Relaxed structures from a DFT study of Ba on Zr's site in ZrO2 (P42/nmc)

They can include metastable forms and reference structures, such as a clean host or a free molecule. Learned potentials proposed many of the starting structures, and made any amorphous part.

A periodic cell (BaO40Zr19, charge -2), relaxed in HSE06:
60
Lattice="3.6008 7.2017 -5.2272 3.6008 7.2017 5.2272 7.2017 -3.6008 -5.2272" pbc="T T T"
O 9.892 2.438 -8.168
O 8.218 4.562 -7.577
Zr 6.374 4.505 -6.498
Zr 9.905 4.522 -6.453
O 6.511 2.672 -5.607
O 9.724 2.709 -5.58
O 6.381 6.325 -5.486
O 9.853 6.341 -5.514
O 13.611 9.805 -5.506
O 8.083 8.131 -5.007
O 8.128 0.842 -4.918
O 4.781 4.457 -4.892
O 8.097 4.535 -4.924
O 11.464 8.16 -4.916
Zr 8.095 -0.988 -3.956
Zr 8.137 6.356 -3.959
Zr 8.14 9.917 -3.961
Zr 8.115 2.689 -3.948
Zr 4.494 6.255 -3.949
Zr 11.677 6.356 -3.909
Zr 11.723 9.893 -3.894
Zr 4.418 2.712 -3.829
O 9.942 10.205 -2.979
O 6.316 -0.672 -2.907
O 6.299 2.691 -2.949
O 9.929 2.711 -2.93
O 6.327 6.135 -2.938
O 9.913 6.089 -2.89
O 6.305 10.066 -2.936
O 2.62 2.684 -2.801
O 4.207 8.08 -2.562
O 8.435 8.141 -2.561
O 4.473 1.029 -2.32
O 8.113 1.038 -2.288
O 4.48 4.403 -2.284
O 8.119 4.374 -2.304
O 11.621 8.054 -2.343
O 8.15 11.816 -2.278
Zr 6.322 4.474 -1.385
Zr 6.317 11.715 -1.39
Zr 2.713 0.885 -1.288
Zr 6.287 0.951 -1.347
Zr 9.94 4.42 -1.347
Zr 2.66 4.474 -1.257
Ba 6.315 8.102 -1.289
Zr 9.932 8.041 -1.221
O 2.645 2.65 -0.254
O 6.176 2.776 -0.308
O 9.971 6.228 -0.279
O 6.318 5.975 -0.03
O 6.289 10.222 -0.025
O 0.936 0.835 0.218
O 8.319 4.428 0.288
O 4.231 4.529 0.342
O 4.341 8.089 0.357
O 8.288 8.102 0.358
Zr 8.151 6.227 1.315
Zr 4.606 6.274 1.392
O 6.405 6.324 2.419
O 4.55 7.98 2.902

A periodic cell (BaO40Zr19, charge -1, net moment 1 μB), relaxed in HSE06:
60
Lattice="3.6008 7.2017 -5.2272 3.6008 7.2017 5.2272 7.2017 -3.6008 -5.2272" pbc="T T T"
O 9.955 2.676 -8.052
O 11.228 5.06 -7.66
O 8.175 4.674 -7.517
Zr 6.351 4.481 -6.504
Zr 9.803 4.457 -6.339
O 6.38 2.668 -5.521
O 6.453 6.283 -5.51
O 9.737 6.355 -5.545
O 13.575 9.769 -5.459
O 9.882 2.652 -5.446
O 4.718 4.443 -4.988
O 8.063 8.211 -5.035
O 8.125 0.938 -4.945
O 8.129 4.467 -4.881
O 11.495 8.104 -4.901
Zr 8.172 -0.923 -4.061
Zr 4.494 6.138 -3.997
Zr 8.136 6.404 -4.001
Zr 4.442 2.619 -3.914
Zr 11.705 6.308 -3.88
Zr 8.236 9.929 -3.897
Zr 11.79 9.87 -3.927
Zr 8.087 2.677 -3.845
O 6.323 -0.581 -3.022
O 6.292 6.116 -2.957
O 6.371 10.085 -2.994
O 6.254 2.67 -2.885
O 9.923 2.684 -2.865
O 9.892 6.062 -2.949
O 10.031 10.106 -2.894
O 2.667 2.595 -2.846
O 8.418 8.107 -2.581
O 4.484 0.915 -2.366
O 4.432 4.416 -2.392
O 11.7 8.059 -2.361
O 8.165 11.74 -2.351
O 8.117 1.019 -2.278
O 8.078 4.333 -2.227
Zr 6.229 4.462 -1.388
Ba 6.238 8.096 -1.365
Zr 6.334 11.675 -1.394
Zr 2.7 0.868 -1.31
Zr 6.294 0.959 -1.308
Zr 9.902 4.437 -1.316
Zr 2.68 4.48 -1.263
Zr 9.956 8.074 -1.253
O 10.147 6.251 -0.381
O 2.544 2.68 -0.334
O 6.32 2.775 -0.243
O 6.346 5.981 -0.053
O 6.313 10.166 -0.057
O 4.36 4.456 0.237
O 1.024 0.769 0.342
O 8.258 8.028 0.288
O 8.429 4.468 0.376
O 4.332 8.087 0.363
Zr 8.003 6.225 1.335
Zr 4.506 6.256 1.344
O 6.29 6.327 2.403
O 4.514 7.995 2.941

A periodic cell (BaO40Zr19), relaxed in DD-RSH-CAM:
60
Lattice="3.6008 7.2017 -5.2272 3.6008 7.2017 5.2272 7.2017 -3.6008 -5.2272" pbc="T T T"
O 9.872 2.344 -8.237
O 8.2 4.531 -7.578
Zr 6.407 4.476 -6.572
Zr 9.879 4.577 -6.438
O 6.453 2.68 -5.563
O 9.71 2.714 -5.634
O 13.644 9.811 -5.564
O 6.201 6.229 -5.453
O 9.802 6.376 -5.409
O 11.793 7.929 -5.082
O 8.077 0.87 -4.993
O 4.676 4.356 -4.959
O 8.068 4.559 -4.944
O 7.851 8.104 -4.918
Zr 8.082 -0.913 -3.993
Zr 8.078 2.712 -4.024
Zr 11.721 9.719 -3.981
Zr 7.981 6.346 -3.886
Zr 4.448 6.399 -3.916
Zr 8.169 9.867 -3.934
Zr 11.475 6.229 -3.799
Zr 4.538 2.531 -3.689
O 9.891 2.642 -3.002
O 6.313 10.081 -2.993
O 9.978 10.081 -2.957
O 6.369 2.656 -2.864
O 6.217 6.144 -2.855
O 6.299 -0.782 -2.842
O 9.776 6.09 -2.8
O 8.067 0.92 -2.454
O 4.204 8.007 -2.541
O 8.366 8.138 -2.509
O 11.584 7.966 -2.412
O 8.199 11.85 -2.368
O 4.453 4.233 -2.272
O 8.05 4.381 -2.291
O 4.51 1.038 -2.198
Zr 6.268 11.877 -1.631
Zr 6.35 0.862 -1.37
Zr 2.643 0.843 -1.287
Zr 6.251 4.425 -1.32
Zr 2.64 4.516 -1.308
Zr 9.851 4.451 -1.319
Zr 9.901 8.048 -1.211
Ba 6.3 8.236 -1.178
O 2.521 2.687 -0.43
O 6.282 2.616 -0.244
O 9.945 6.212 -0.238
O 7.286 10.643 -0.194
O 6.332 6.003 -0.034
O 0.934 0.883 0.228
O 8.287 4.338 0.303
O 4.324 4.471 0.276
O 4.279 8.079 0.335
O 8.321 8.01 0.406
Zr 8.151 6.125 1.298
Zr 4.651 6.237 1.356
O 6.184 9.656 2.089
O 6.422 6.369 2.423
O 4.445 7.973 2.899

A periodic cell (BaO40Zr19, charge -1, net moment 1 μB), relaxed in DD-RSH-CAM:
60
Lattice="3.6008 7.2017 -5.2272 3.6008 7.2017 5.2272 7.2017 -3.6008 -5.2272" pbc="T T T"
O 9.948 2.44 -8.187
O 8.199 4.529 -7.627
Zr 6.347 4.44 -6.51
Zr 9.911 4.517 -6.483
O 6.577 2.659 -5.598
O 9.694 2.704 -5.615
O 6.334 6.245 -5.527
O 9.809 6.322 -5.508
O 13.591 9.789 -5.51
O 8.107 4.493 -4.99
O 8.072 0.786 -4.888
O 4.725 4.394 -4.947
O 11.409 8.15 -4.88
O 7.912 8.064 -4.782
Zr 8.123 2.644 -3.956
Zr 4.559 6.2 -3.975
Zr 8.123 6.193 -4.011
Zr 8.041 9.972 -4.028
Zr 8.066 -1.07 -3.938
Zr 11.67 6.334 -3.878
Zr 11.816 9.834 -3.902
Zr 4.425 2.674 -3.796
O 6.312 2.711 -2.976
O 9.959 2.741 -2.95
O 9.946 10.212 -3.039
O 6.309 -0.705 -2.88
O 6.345 6.122 -2.944
O 6.235 10.098 -2.94
O 2.627 2.693 -2.802
O 9.814 6.32 -2.825
O 4.244 8.061 -2.555
O 8.14 4.408 -2.372
O 4.508 4.404 -2.32
O 11.662 8.093 -2.312
O 8.604 8.781 -2.349
O 8.156 11.817 -2.333
O 4.489 1.086 -2.198
O 8.129 1.116 -2.247
Zr 6.34 4.445 -1.388
Zr 9.917 4.371 -1.359
Zr 6.356 11.677 -1.393
Zr 2.708 0.873 -1.258
Zr 6.331 0.931 -1.341
Zr 2.717 4.484 -1.289
Ba 6.393 8.101 -1.325
Zr 10.042 7.978 -1.106
O 6.042 2.741 -0.362
O 2.68 2.677 -0.258
O 9.95 6.131 -0.22
O 6.363 5.984 -0.059
O 6.215 10.199 -0.03
O 0.982 0.79 0.213
O 8.242 4.348 0.228
O 4.247 4.602 0.289
O 4.35 8.102 0.329
O 8.314 8.062 0.42
Zr 8.13 6.15 1.291
Zr 4.617 6.311 1.365
O 6.396 6.405 2.394
O 4.507 8.107 2.89

A periodic cell (BaO40Zr19, charge -2), relaxed in DD-RSH-CAM:
60
Lattice="3.6008 7.2017 -5.2272 3.6008 7.2017 5.2272 7.2017 -3.6008 -5.2272" pbc="T T T"
O 9.889 2.423 -8.183
O 8.224 4.569 -7.559
Zr 6.377 4.506 -6.494
Zr 9.905 4.524 -6.437
O 6.514 2.673 -5.615
O 9.721 2.708 -5.59
O 6.39 6.323 -5.501
O 9.844 6.349 -5.526
O 13.623 9.8 -5.523
O 8.072 8.137 -4.996
O 8.12 0.842 -4.902
O 4.788 4.456 -4.881
O 8.104 4.537 -4.908
O 11.448 8.165 -4.899
Zr 8.095 -0.992 -3.96
Zr 4.488 6.253 -3.953
Zr 8.135 6.362 -3.959
Zr 8.145 9.919 -3.961
Zr 8.113 2.689 -3.948
Zr 11.675 6.363 -3.906
Zr 11.724 9.894 -3.893
Zr 4.414 2.71 -3.829
O 6.295 2.696 -2.962
O 6.322 6.136 -2.951
O 9.947 10.213 -2.988
O 6.317 -0.661 -2.923
O 9.93 2.707 -2.947
O 9.911 6.075 -2.91
O 6.305 10.064 -2.948
O 2.615 2.674 -2.813
O 4.199 8.079 -2.548
O 8.439 8.144 -2.549
O 4.475 1.041 -2.307
O 8.115 1.043 -2.274
O 4.471 4.392 -2.276
O 8.116 4.369 -2.29
O 11.614 8.043 -2.325
O 8.158 11.825 -2.272
Zr 6.289 0.956 -1.35
Zr 9.937 4.417 -1.352
Zr 6.314 4.477 -1.399
Zr 6.323 11.714 -1.402
Zr 2.713 0.887 -1.289
Zr 2.655 4.474 -1.255
Ba 6.322 8.097 -1.289
Zr 9.927 8.042 -1.208
O 2.635 2.653 -0.268
O 6.169 2.783 -0.319
O 9.98 6.222 -0.291
O 6.325 5.969 -0.044
O 6.283 10.227 -0.04
O 0.948 0.83 0.229
O 8.341 4.423 0.307
O 4.224 4.527 0.353
O 4.343 8.092 0.368
O 8.285 8.099 0.37
Zr 8.154 6.222 1.315
Zr 4.61 6.275 1.393
O 6.412 6.334 2.407
O 4.549 7.968 2.916

A periodic cell (BaO40Zr19, charge -1, net moment 1 μB), relaxed in DD-RSH-CAM:
60
Lattice="3.6008 7.2017 -5.2272 3.6008 7.2017 5.2272 7.2017 -3.6008 -5.2272" pbc="T T T"
O 9.953 2.661 -8.068
O 11.215 5.064 -7.654
O 8.182 4.69 -7.511
Zr 6.355 4.478 -6.503
Zr 9.808 4.471 -6.336
O 9.727 6.364 -5.552
O 6.392 2.663 -5.537
O 9.887 2.658 -5.462
O 6.461 6.279 -5.522
O 13.582 9.762 -5.473
O 4.732 4.432 -4.977
O 8.052 8.216 -5.02
O 8.125 0.937 -4.927
O 8.139 4.471 -4.871
O 11.482 8.106 -4.885
Zr 8.166 -0.939 -4.062
Zr 4.493 6.122 -4.002
Zr 8.138 6.409 -4.001
Zr 4.436 2.614 -3.908
Zr 11.704 6.312 -3.87
Zr 8.241 9.932 -3.897
Zr 11.796 9.867 -3.925
Zr 8.086 2.679 -3.848
O 6.319 -0.551 -3.041
O 6.29 6.11 -2.967
O 9.893 6.055 -2.957
O 6.369 10.086 -3.002
O 2.663 2.584 -2.854
O 6.25 2.675 -2.898
O 9.924 2.677 -2.881
O 10.039 10.128 -2.912
O 8.43 8.116 -2.572
O 4.428 4.411 -2.378
O 4.481 0.923 -2.348
O 8.116 1.038 -2.257
O 11.696 8.058 -2.345
O 8.168 11.743 -2.341
O 8.078 4.321 -2.218
Zr 6.231 4.461 -1.401
Ba 6.251 8.086 -1.37
Zr 6.334 11.675 -1.404
Zr 2.697 0.867 -1.306
Zr 6.291 0.972 -1.306
Zr 9.901 4.43 -1.321
Zr 2.677 4.483 -1.253
Zr 9.957 8.063 -1.244
O 10.152 6.239 -0.394
O 2.529 2.679 -0.341
O 6.305 2.781 -0.258
O 6.357 5.973 -0.062
O 6.309 10.171 -0.067
O 4.35 4.459 0.253
O 8.261 8.025 0.304
O 1.034 0.753 0.354
O 8.434 4.463 0.384
O 4.334 8.095 0.37
Zr 7.992 6.219 1.331
Zr 4.502 6.257 1.344
O 6.289 6.337 2.39
O 4.511 7.987 2.952
